Relaxed structures: Pb3SnSeTe3

In Pb3SnSeTe3, one Te atom in 12 (next to 6 Pb) was replaced by S, Sb or Bi. All runs used one cell of 32 atoms, in which the atoms and the lattice relaxed.

Pb3SnSeTe3 (P4mm), relaxed in r2SCAN:
{"group": "P4mm", "cell": {"a": 4.54, "c": 12.95}, "sites": [["Pb", "1a", 0, 0, 0.505], ["Pb", "1b", 0.5, 0.5, 0.2489], ["Pb", "1b", 0.5, 0.5, 0.7538], ["Se", "1a", 0, 0, 0.2365], ["Sn", "1a", 0, 0, 0.0197], ["Te", "1a", 0, 0, 0.7445], ["Te", "1b", 0.5, 0.5, 0.493], ["Te", "1b", 0.5, 0.5, 0.9986]]}

Pb3SnSeTe3 (P4mm), relaxed in PBEsol:
{"group": "P4mm", "cell": {"a": 4.477, "c": 12.678}, "sites": [["Pb", "1a", 0, 0, 0.4984], ["Pb", "1b", 0.5, 0.5, 0.2484], ["Pb", "1b", 0.5, 0.5, 0.7504], ["Se", "1a", 0, 0, 0.2421], ["Sn", "1a", 0, 0, 0.0142], ["Te", "1a", 0, 0, 0.7498], ["Te", "1b", 0.5, 0.5, 0.4971], ["Te", "1b", 0.5, 0.5, 0.9997]]}

Pb3SnSeTe3 (P4mm), relaxed in HSE06:
{"group": "P4mm", "cell": {"a": 4.53, "c": 12.911}, "sites": [["Pb", "1a", 0, 0, 0.5053], ["Pb", "1b", 0.5, 0.5, 0.2485], ["Pb", "1b", 0.5, 0.5, 0.7533], ["Se", "1a", 0, 0, 0.2366], ["Sn", "1a", 0, 0, 0.0191], ["Te", "1a", 0, 0, 0.7452], ["Te", "1b", 0.5, 0.5, 0.4936], ["Te", "1b", 0.5, 0.5, 0.9984]]}

Pb3SnSeTe3 (P4mm), relaxed in HISS:
{"group": "P4mm", "cell": {"a": 4.519, "c": 12.888}, "sites": [["Pb", "1a", 0, 0, 0.5057], ["Pb", "1b", 0.5, 0.5, 0.2493], ["Pb", "1b", 0.5, 0.5, 0.7545], ["Se", "1a", 0, 0, 0.2355], ["Sn", "1a", 0, 0, 0.0201], ["Te", "1a", 0, 0, 0.7439], ["Te", "1b", 0.5, 0.5, 0.4927], ["Te", "1b", 0.5, 0.5, 0.9983]]}

S substituting for Te (next to 6 Pb) in Pb3SnSeTe3 (P4mm), 1 in 12, relaxed in r2SCAN:
{"group": "I4mm", "cell": {"a": 9.029, "c": 25.733}, "sites": [["Pb", "2a", 0, 0, 0.1237], ["Pb", "2a", 0, 0, 0.3744], ["Pb", "2a", 0, 0, 0.6174], ["Pb", "2a", 0, 0, 0.8724], ["Pb", "4b", 0, 0.5, 0.126], ["Pb", "4b", 0, 0.5, 0.3737], ["Pb", "8c", 0.2402, 0.2402, 0.4991], ["S", "2a", 0, 0, 0.5062], ["Se", "8c", 0.25, 0.25, 0.1308], ["Sn", "8c", 0.2492, 0.2492, 0.7404], ["Te", "2a", 0, 0, 0.0028], ["Te", "2a", 0, 0, 0.2524], ["Te", "2a", 0, 0, 0.7485], ["Te", "4b", 0, 0.5, 0.0034], ["Te", "4b", 0, 0.5, 0.2509], ["Te", "8c", 0.2498, 0.2498, 0.3783]]}

S substituting for Te (next to 6 Pb) in Pb3SnSeTe3 (P4mm), 1 in 12, relaxed in PBEsol:
{"group": "I4mm", "cell": {"a": 8.902, "c": 25.172}, "sites": [["Pb", "2a", 0, 0, 0.1264], ["Pb", "2a", 0, 0, 0.3836], ["Pb", "2a", 0, 0, 0.6204], ["Pb", "2a", 0, 0, 0.8754], ["Pb", "4b", 0, 0.5, 0.1254], ["Pb", "4b", 0, 0.5, 0.3744], ["Pb", "8c", 0.2405, 0.2405, 0.5022], ["S", "2a", 0, 0, 0.5017], ["Se", "8c", 0.25, 0.25, 0.6277], ["Sn", "8c", 0.2498, 0.2498, 0.2439], ["Te", "2a", 0, 0, 0.0009], ["Te", "2a", 0, 0, 0.2532], ["Te", "2a", 0, 0, 0.7467], ["Te", "4b", 0, 0.5, 0.0003], ["Te", "4b", 0, 0.5, 0.2495], ["Te", "8c", 0.2498, 0.2498, 0.3744]]}

S substituting for Te (next to 6 Pb) in Pb3SnSeTe3 (P4mm), 1 in 12, relaxed in HSE06:
{"group": "I4mm", "cell": {"a": 9.011, "c": 25.649}, "sites": [["Pb", "2a", 0, 0, 0.1238], ["Pb", "2a", 0, 0, 0.3747], ["Pb", "2a", 0, 0, 0.6175], ["Pb", "2a", 0, 0, 0.8725], ["Pb", "4b", 0, 0.5, 0.1261], ["Pb", "4b", 0, 0.5, 0.3738], ["Pb", "8c", 0.2404, 0.2404, 0.499], ["S", "2a", 0, 0, 0.506], ["Se", "8c", 0.2499, 0.2499, 0.1307], ["Sn", "8c", 0.2492, 0.2492, 0.7407], ["Te", "2a", 0, 0, 0.0026], ["Te", "2a", 0, 0, 0.2527], ["Te", "2a", 0, 0, 0.7486], ["Te", "4b", 0, 0.5, 0.0031], ["Te", "4b", 0, 0.5, 0.251], ["Te", "8c", 0.2498, 0.2498, 0.3779]]}

S substituting for Te (next to 6 Pb) in Pb3SnSeTe3 (P4mm), 1 in 12, relaxed in HISS:
{"group": "I4mm", "cell": {"a": 8.991, "c": 25.632}, "sites": [["Pb", "2a", 0, 0, 0.1233], ["Pb", "2a", 0, 0, 0.3732], ["Pb", "2a", 0, 0, 0.6167], ["Pb", "2a", 0, 0, 0.8716], ["Pb", "4b", 0, 0.5, 0.1257], ["Pb", "4b", 0, 0.5, 0.3731], ["Pb", "8c", 0.2406, 0.2406, 0.4988], ["S", "2a", 0, 0, 0.5073], ["Se", "8c", 0.2499, 0.2499, 0.1314], ["Sn", "8c", 0.249, 0.249, 0.7402], ["Te", "2a", 0, 0, 0.0031], ["Te", "2a", 0, 0, 0.2523], ["Te", "2a", 0, 0, 0.7489], ["Te", "4b", 0, 0.5, 0.0035], ["Te", "4b", 0, 0.5, 0.2509], ["Te", "8c", 0.2497, 0.2497, 0.3789]]}

Sb substituting for Te (next to 6 Pb) in Pb3SnSeTe3 (P4mm), 1 in 12, relaxed in r2SCAN:
{"group": "I4mm", "cell": {"a": 9.036, "c": 25.966}, "sites": [["Pb", "2a", 0, 0, 0.125], ["Pb", "2a", 0, 0, 0.3792], ["Pb", "2a", 0, 0, 0.6219], ["Pb", "2a", 0, 0, 0.8747], ["Pb", "4b", 0, 0.5, 0.1246], ["Pb", "4b", 0, 0.5, 0.3738], ["Pb", "8c", 0.2454, 0.2454, 0.4965], ["Sb", "2a", 0, 0, 0.5039], ["Se", "8c", 0.2496, 0.2496, 0.1326], ["Sn", "8c", 0.2498, 0.2498, 0.2396], ["Te", "2a", 0, 0, 0.0042], ["Te", "2a", 0, 0, 0.2517], ["Te", "2a", 0, 0, 0.7519], ["Te", "4b", 0, 0.5, 0.0035], ["Te", "4b", 0, 0.5, 0.2508], ["Te", "8c", 0.25, 0.25, 0.3769]]}

Sb substituting for Te (next to 6 Pb) in Pb3SnSeTe3 (P4mm), 1 in 12, relaxed in PBEsol:
{"group": "I4mm", "cell": {"a": 8.919, "c": 25.313}, "sites": [["Pb", "2a", 0, 0, 0.1256], ["Pb", "2a", 0, 0, 0.3802], ["Pb", "2a", 0, 0, 0.6237], ["Pb", "2a", 0, 0, 0.877], ["Pb", "4b", 0, 0.5, 0.1252], ["Pb", "4b", 0, 0.5, 0.3757], ["Pb", "8c", 0.2457, 0.2457, 0.4999], ["Sb", "2a", 0, 0, 0.5029], ["Se", "8c", 0.2497, 0.2497, 0.1295], ["Sn", "8c", 0.2499, 0.2499, 0.2422], ["Te", "2a", 0, 0, 0.0023], ["Te", "2a", 0, 0, 0.2512], ["Te", "2a", 0, 0, 0.7509], ["Te", "4b", 0, 0.5, 0.0015], ["Te", "4b", 0, 0.5, 0.2503], ["Te", "8c", 0.2499, 0.2499, 0.3736]]}

Sb substituting for Te (next to 6 Pb) in Pb3SnSeTe3 (P4mm), 1 in 12, relaxed in HSE06:
{"group": "I4mm", "cell": {"a": 9.013, "c": 25.823}, "sites": [["Pb", "2a", 0, 0, 0.1252], ["Pb", "2a", 0, 0, 0.3805], ["Pb", "2a", 0, 0, 0.6224], ["Pb", "2a", 0, 0, 0.8764], ["Pb", "4b", 0, 0.5, 0.1248], ["Pb", "4b", 0, 0.5, 0.3745], ["Pb", "8c", 0.2453, 0.2453, 0.4965], ["Sb", "2a", 0, 0, 0.5036], ["Se", "8c", 0.2497, 0.2497, 0.1324], ["Sn", "8c", 0.2498, 0.2498, 0.2399], ["Te", "2a", 0, 0, 0.0035], ["Te", "2a", 0, 0, 0.2517], ["Te", "2a", 0, 0, 0.7522], ["Te", "4b", 0, 0.5, 0.0029], ["Te", "4b", 0, 0.5, 0.2509], ["Te", "8c", 0.2499, 0.2499, 0.3758]]}

Bi substituting for Te (next to 6 Pb) in Pb3SnSeTe3 (P4mm), 1 in 12, relaxed in r2SCAN:
{"group": "I4mm", "cell": {"a": 9.047, "c": 26.091}, "sites": [["Bi", "2a", 0, 0, 0.5043], ["Pb", "2a", 0, 0, 0.1261], ["Pb", "2a", 0, 0, 0.3765], ["Pb", "2a", 0, 0, 0.6242], ["Pb", "2a", 0, 0, 0.8728], ["Pb", "4b", 0, 0.5, 0.1246], ["Pb", "4b", 0, 0.5, 0.3731], ["Pb", "8c", 0.2486, 0.2486, 0.4956], ["Se", "8c", 0.2496, 0.2496, 0.1334], ["Sn", "8c", 0.2497, 0.2497, 0.2395], ["Te", "2a", 0, 0, 0.0045], ["Te", "2a", 0, 0, 0.2514], ["Te", "2a", 0, 0, 0.752], ["Te", "4b", 0, 0.5, 0.0039], ["Te", "4b", 0, 0.5, 0.2509], ["Te", "8c", 0.2497, 0.2497, 0.8774]]}

Bi substituting for Te (next to 6 Pb) in Pb3SnSeTe3 (P4mm), 1 in 12, relaxed in PBEsol:
{"group": "I4mm", "cell": {"a": 8.936, "c": 25.382}, "sites": [["Bi", "2a", 0, 0, 0.5033], ["Pb", "2a", 0, 0, 0.1262], ["Pb", "2a", 0, 0, 0.3779], ["Pb", "2a", 0, 0, 0.6258], ["Pb", "2a", 0, 0, 0.8762], ["Pb", "4b", 0, 0.5, 0.1254], ["Pb", "4b", 0, 0.5, 0.3756], ["Pb", "8c", 0.2484, 0.2484, 0.4988], ["Se", "8c", 0.2496, 0.2496, 0.1302], ["Sn", "8c", 0.2498, 0.2498, 0.2422], ["Te", "2a", 0, 0, 0.0028], ["Te", "2a", 0, 0, 0.251], ["Te", "2a", 0, 0, 0.7515], ["Te", "4b", 0, 0.5, 0.0017], ["Te", "4b", 0, 0.5, 0.2504], ["Te", "8c", 0.2499, 0.2499, 0.8736]]}

Bi substituting for Te (next to 6 Pb) in Pb3SnSeTe3 (P4mm), 1 in 12, relaxed in HSE06:
{"group": "I4mm", "cell": {"a": 9.026, "c": 25.906}, "sites": [["Bi", "2a", 0, 0, 0.5042], ["Pb", "2a", 0, 0, 0.1261], ["Pb", "2a", 0, 0, 0.3782], ["Pb", "2a", 0, 0, 0.6247], ["Pb", "2a", 0, 0, 0.8748], ["Pb", "4b", 0, 0.5, 0.1251], ["Pb", "4b", 0, 0.5, 0.3741], ["Pb", "8c", 0.248, 0.248, 0.4955], ["Se", "8c", 0.2496, 0.2496, 0.1331], ["Sn", "8c", 0.2497, 0.2497, 0.2402], ["Te", "2a", 0, 0, 0.0038], ["Te", "2a", 0, 0, 0.2516], ["Te", "2a", 0, 0, 0.7525], ["Te", "4b", 0, 0.5, 0.0028], ["Te", "4b", 0, 0.5, 0.2509], ["Te", "8c", 0.2498, 0.2498, 0.8758]]}
